Relaxed structures: SnPtSe4

Sheets with different numbers of (100) layers were taken from layered SnPtSe4, stacked as in the bulk. Indices refer to the conventional cell of the ordered crystal (P2/m). On the hexagonal axes of the simpler crystal in which Sn and Pt aren't told apart, (100) is of the type {0001}. Each sheet stands free in vacuum, and its atoms and in-plane lattice relaxed.

A sheet of SnPtSe4 (P2/m), 1 layer, relaxed in PBE+D3(BJ) (GPAW):
6
Lattice="6.5065 0 0 0 3.7665 0 0 0 16.0142" pbc="T T F"
Se 5.28 1.883 6.488
Se 2.304 0 6.609
Sn 0 0 8.007
Pt 3.253 1.883 8.007
Se 4.203 0 9.405
Se 1.227 1.883 9.526

A sheet of SnPtSe4 (P2/m), 2 layers, relaxed in PBE+D3(BJ) (GPAW):
12
Lattice="6.5379 0 0 0 3.7906 0 0 0 21.3716" pbc="T T F"
Se 5.301 1.895 6.469
Se 2.329 0 6.598
Sn 0.011 0 7.957
Pt 3.285 1.895 7.998
Se 4.247 0 9.366
Se 1.225 1.895 9.494
Se 5.401 1.895 11.877
Se 2.38 0 12.006
Sn 0.077 0 13.415
Pt 3.342 1.895 13.373
Se 4.297 0 14.774
Se 1.326 1.895 14.903
